Relaxed structures: CBiO3

In CBiO3, every Bi atom was replaced by As or Sb. Each began in the structure of CBiO3, and the atoms and the lattice relaxed within its symmetry.

CBiO3 (R-3m), relaxed in LDA (VASP):
{"group": "R-3m", "cell": {"a": 5.008, "c": 17.635}, "sites": [["Bi", "6c", 0, 0, 0.0873], ["C", "6c", 0, 0, 0.4161], ["O", "18h", 0.0371, 0.5185, 0.0833]]}

CBiO3 (R-3m), relaxed in r2SCAN+D3(BJ)-ATM (our DFT code):
{"group": "R-3m", "cell": {"a": 5.056, "c": 18.322}, "sites": [["Bi", "6c", 0, 0, 0.0847], ["C", "6c", 0, 0, 0.415], ["O", "18h", 0.0405, 0.5203, 0.0821]]}

CAsO3 (R-3m), unstable to distortion according to a learned potential, relaxed in rVV10 (our DFT code):
{"group": "R-3m", "cell": {"a": 4.84, "c": 17.388}, "sites": [["As", "6c", 0, 0, 0.0774], ["C", "6c", 0, 0, 0.414], ["O", "18h", 0.0259, 0.513, 0.0808]]}

CAsO3 (R-3m), unstable to distortion according to a learned potential, relaxed in r2SCAN+D3(BJ) (our DFT code):
{"group": "R-3m", "cell": {"a": 4.764, "c": 17.238}, "sites": [["As", "6c", 0, 0, 0.0767], ["C", "6c", 0, 0, 0.4131], ["O", "18h", 0.0248, 0.5124, 0.0799]]}

CAsO3 (R-3m), unstable to distortion according to a learned potential, relaxed in LDA (VASP):
{"group": "R-3m", "cell": {"a": 4.713, "c": 16.719}, "sites": [["As", "6c", 0, 0, 0.0789], ["C", "6c", 0, 0, 0.4142], ["O", "18h", 0.021, 0.5105, 0.0811]]}

CAsO3 (R-3m), unstable to distortion according to a learned potential, relaxed in r2SCAN+D3(BJ)-ATM (our DFT code):
{"group": "R-3m", "cell": {"a": 4.766, "c": 17.303}, "sites": [["As", "6c", 0, 0, 0.0764], ["C", "6c", 0, 0, 0.4129], ["O", "18h", 0.025, 0.5125, 0.0797]]}

CSbO3 (R-3m), unstable to distortion according to a learned potential, relaxed in rVV10 (our DFT code):
{"group": "R-3m", "cell": {"a": 5.031, "c": 18.184}, "sites": [["C", "6c", 0, 0, 0.4132], ["O", "18h", 0.0362, 0.5181, 0.0802], ["Sb", "6c", 0, 0, 0.0831]]}

CSbO3 (R-3m), unstable to distortion according to a learned potential, relaxed in r2SCAN+D3(BJ) (our DFT code):
{"group": "R-3m", "cell": {"a": 4.947, "c": 18.179}, "sites": [["C", "6c", 0, 0, 0.4115], ["O", "18h", 0.0347, 0.5174, 0.0785], ["Sb", "6c", 0, 0, 0.0819]]}

CSbO3 (R-3m), unstable to distortion according to a learned potential, relaxed in LDA (VASP):
{"group": "R-3m", "cell": {"a": 4.896, "c": 17.527}, "sites": [["C", "6c", 0, 0, 0.4131], ["O", "18h", 0.031, 0.5155, 0.0803], ["Sb", "6c", 0, 0, 0.0847]]}

CSbO3 (R-3m), unstable to distortion according to a learned potential, relaxed in r2SCAN+D3(BJ)-ATM (our DFT code):
{"group": "R-3m", "cell": {"a": 4.949, "c": 18.26}, "sites": [["C", "6c", 0, 0, 0.4113], ["O", "18h", 0.0349, 0.5174, 0.0783], ["Sb", "6c", 0, 0, 0.0816]]}

CSbO3 (R-3m), held on the lattice of CBiO3, relaxed in HSE06+D3 (VASP):
{"group": "R-3m", "cell": {"a": 5.049, "c": 18.82}, "sites": [["C", "6c", 0, 0, 0.4109], ["O", "18h", 0.0403, 0.5202, 0.0778], ["Sb", "6c", 0, 0, 0.0793]]}

CSbO3 (R-3m), held on the lattice of CBiO3, relaxed in rVV10 (our DFT code):
{"group": "R-3m", "cell": {"a": 5.13, "c": 18.335}, "sites": [["C", "6c", 0, 0, 0.4136], ["O", "18h", 0.0412, 0.5206, 0.0806], ["Sb", "6c", 0, 0, 0.0827]]}

CSbO3 (R-3m), held on the lattice of CBiO3, relaxed in r2SCAN+D3(BJ) (our DFT code):
{"group": "R-3m", "cell": {"a": 5.054, "c": 18.249}, "sites": [["C", "6c", 0, 0, 0.4123], ["O", "18h", 0.0403, 0.5201, 0.0792], ["Sb", "6c", 0, 0, 0.0818]]}

CSbO3 (R-3m), held on the lattice of CBiO3, relaxed in LDA (VASP):
{"group": "R-3m", "cell": {"a": 5.008, "c": 17.637}, "sites": [["C", "6c", 0, 0, 0.414], ["O", "18h", 0.0369, 0.5185, 0.0811], ["Sb", "6c", 0, 0, 0.0844]]}

CSbO3 (R-3m), held on the lattice of CBiO3, relaxed in r2SCAN+D3(BJ)-ATM (our DFT code):
{"group": "R-3m", "cell": {"a": 5.056, "c": 18.323}, "sites": [["C", "6c", 0, 0, 0.4121], ["O", "18h", 0.0404, 0.5202, 0.079], ["Sb", "6c", 0, 0, 0.0815]]}
